Computed properties of SnPbGe5Se5Te2 (Imm2)

This crystal was derived from Sn2Ge5Se5Te2 (Imm2; itself made from GeSe by substitution) by replacing 50% of the Sn by Pb in an ordered pattern.

We optimised the atoms and lattice with plane-wave r2SCAN in VASP, keeping the symmetry. We then ran the hybrid HSE06 (VASP) on the result. For comparison we relaxed it with PBEsol (VASP) and the machine-learned potential PET-MAD-S 1.6.

Computing times, on virtual CPUs of a shared Intel Xeon server
Method | k-points | One run
r2SCAN (VASP) | 7×7×7 | 4.2 min on 16 CPUs
PBEsol (VASP) | 7×7×7 | 4 min on 8 CPUs
LAK (VASP) | 7×7×7 | 15 min on 2 CPUs
SCAN+rVV10 (VASP) | 7×7×7 | 8.3 min on 8 CPUs
HSE06 (VASP) | 4×4×4 | 70 min on 16 CPUs
PET-MAD-S 1.6 | n/a | under 1 s on 1 CPU
One run is the wall time to compute the 14-atom cell from scratch, at fixed geometry with those k-points, plus any analysis of its bands, orbitals and charges, which differs between methods.

A machine-learned potential finds that this structure, once disturbed, distorts and gains at least 13 meV per atom. Spin-orbit coupling is left out of the properties listed below, though the crystal holds Pb and Te.

The crystal is orthorhombic, Imm2 (No. 44), with a = 4.030 Å, b = 5.895 Å, c = 31.391 Å. Its sites are Ge 2a (0, 0, 0.9939), 2a (0, 0, 0.7289), 2a (0, 0, 0.2948), 2a (0, 0, 0.8609), 2a (0, 0, 0.4243); Se 2b (0, 1/2, 0.1511), 2b (1/2, 0, 0.2180), 2b (0, 1/2, 0.2825), 2b (1/2, 0, 0.3481), 2b (0, 1/2, 0.4145); Pb 2a (0, 0, 0.5862); Sn 2a (0, 0, 0.1581); Te 2b (1/2, 0, 0.4849), 2b (1/2, 0, 0.0538). Sn has 4 Se at 2.76 to 2.96 Å.

At 0 K, PET-MAD-S 1.6 finds it unstable, with imaginary vibration at the zone centre (down to 97i cm⁻¹).

Property | r2SCAN | HSE06 | PBEsol | PET-MAD-S 1.6
Band gap (eV) | 0.24 | 0.42 | 0.00 | n/a
Formation energy (eV/atom) | −0.192 | n/a | −0.228 | −0.192
Volume per atom (Å³) | 26.63 | n/a | 24.90 | 26.57

The r2SCAN gap is so narrow that the bands may be crossed or inverted.